Relaxed structures: Hg2InAlCl4

In Hg2InAlCl4, every In atom was replaced by Ga or Tl. Each began in the structure of Hg2InAlCl4, and the atoms and the lattice relaxed within its symmetry.

Hg2InAlCl4 (Cm), relaxed in AM05 (SIESTA) (doubtful: it relaxed to a cell whose proportions differ from the given one's by over 8%):
{"group": "Cm", "cell": {"a": 6.089, "b": 11.876, "c": 6.179, "beta": 96.85}, "sites": [["Al", "2a", 0.3803, 0, 0.3541], ["Cl", "2a", 0.0282, 0, 0.3776], ["Cl", "2a", 0.4062, 0, 0.0013], ["Cl", "4b", 0.0348, 0.3503, 0.4984], ["Hg", "4b", 0.3019, 0.2665, 0.0146], ["In", "2a", 0.3767, 0.5, 0.86]]}

Hg2GaAlCl4 (Cm), relaxed in r2SCAN (VASP):
{"group": "Cm", "cell": {"a": 6.061, "b": 12.761, "c": 6.126, "beta": 97.33}, "sites": [["Al", "2a", 0.3024, 0, 0.6412], ["Cl", "2a", 0.1502, 0.5, 0.6054], ["Cl", "2a", 0.282, 0, 0.9919], ["Cl", "4b", 0.1466, 0.1377, 0.4959], ["Ga", "2a", 0.3256, 0.5, 0.1552], ["Hg", "4b", 0.2633, 0.2845, 0.9977]]}

Hg2TlAlCl4 (Cm), relaxed in AM05 (SIESTA) (doubtful: it relaxed to a cell whose proportions differ from the given one's by over 8%):
{"group": "Cm", "cell": {"a": 6.135, "b": 11.954, "c": 6.221, "beta": 97.0}, "sites": [["Al", "2a", 0.2736, 0, 0.6455], ["Cl", "2a", 0.1237, 0.5, 0.6253], ["Cl", "2a", 0.2472, 0, 0.9951], ["Cl", "4b", 0.1209, 0.1489, 0.501], ["Hg", "4b", 0.3599, 0.2646, 0.9823], ["Tl", "2a", 0.2738, 0.5, 0.1483]]}
